Relaxed structures: Sc3Ni

Biaxial strain was applied to Sc3Ni in the (001) plane. Positive strain is tensile. The atoms and the rest of the lattice relaxed, so that the only stress is the imposed one.

Sc3Ni (Cmcm), relaxed in PBEsol (VASP):
{"group": "Cmcm", "cell": {"a": 3.284, "b": 11.004, "c": 8.807}, "sites": [["Ni", "4c", 0, 0.2451, 0.25], ["Sc", "4c", 0, 0.0733, 0.75], ["Sc", "8f", 0, 0.3636, 0.5673]]}

Sc3Ni (Cmcm), -1.5% biaxial strain in the (001) plane, relaxed in r2SCAN (VASP):
{"group": "Cmcm", "cell": {"a": 3.276, "b": 11.01, "c": 9.087}, "sites": [["Ni", "4c", 0, 0.2434, 0.25], ["Sc", "4c", 0, 0.0773, 0.75], ["Sc", "8f", 0, 0.3644, 0.5691]]}

Sc3Ni (Cmcm), -1.5% biaxial strain in the (001) plane, relaxed in PBEsol (VASP):
{"group": "Cmcm", "cell": {"a": 3.235, "b": 10.838, "c": 8.949}, "sites": [["Ni", "4c", 0, 0.2427, 0.25], ["Sc", "4c", 0, 0.0737, 0.75], ["Sc", "8f", 0, 0.3642, 0.5668]]}

Sc3Ni (Cmcm), -3% biaxial strain in the (001) plane, relaxed in r2SCAN (VASP):
{"group": "Cmcm", "cell": {"a": 3.226, "b": 10.842, "c": 9.216}, "sites": [["Ni", "4c", 0, 0.2397, 0.25], ["Sc", "4c", 0, 0.0778, 0.75], ["Sc", "8f", 0, 0.3654, 0.568]]}

Sc3Ni (Cmcm), -3% biaxial strain in the (001) plane, relaxed in PBEsol (VASP):
{"group": "Cmcm", "cell": {"a": 3.185, "b": 10.673, "c": 9.085}, "sites": [["Ni", "4c", 0, 0.2398, 0.75], ["Sc", "4c", 0, 0.074, 0.25], ["Sc", "8f", 0, 0.3649, 0.0661]]}

Sc3Ni (Cmcm), -4.5% biaxial strain in the (001) plane, relaxed in r2SCAN (VASP):
{"group": "Cmcm", "cell": {"a": 3.176, "b": 10.675, "c": 9.358}, "sites": [["Ni", "4c", 0, 0.2356, 0.25], ["Sc", "4c", 0, 0.0785, 0.75], ["Sc", "8f", 0, 0.3662, 0.5669]]}

Sc3Ni (Cmcm), -4.5% biaxial strain in the (001) plane, relaxed in PBEsol (VASP):
{"group": "Cmcm", "cell": {"a": 3.136, "b": 10.508, "c": 9.23}, "sites": [["Ni", "4c", 0, 0.2363, 0.75], ["Sc", "4c", 0, 0.0744, 0.25], ["Sc", "8f", 0, 0.3656, 0.065]]}

Sc3Ni (Cmcm), -4.5% biaxial strain in the (001) plane, other dimensions held, relaxed in r2SCAN (VASP):
{"group": "Cmcm", "cell": {"a": 3.176, "b": 10.675, "c": 8.962}, "sites": [["Ni", "4c", 0, 0.2427, 0.25], ["Sc", "4c", 0, 0.0731, 0.75], ["Sc", "8f", 0, 0.3656, 0.5656]]}

Sc3Ni (Cmcm), -4.5% biaxial strain in the (001) plane, other dimensions held, relaxed in PBEsol (VASP):
{"group": "Cmcm", "cell": {"a": 3.136, "b": 10.508, "c": 8.807}, "sites": [["Ni", "4c", 0, 0.2422, 0.75], ["Sc", "4c", 0, 0.0689, 0.25], ["Sc", "8f", 0, 0.3654, 0.0631]]}
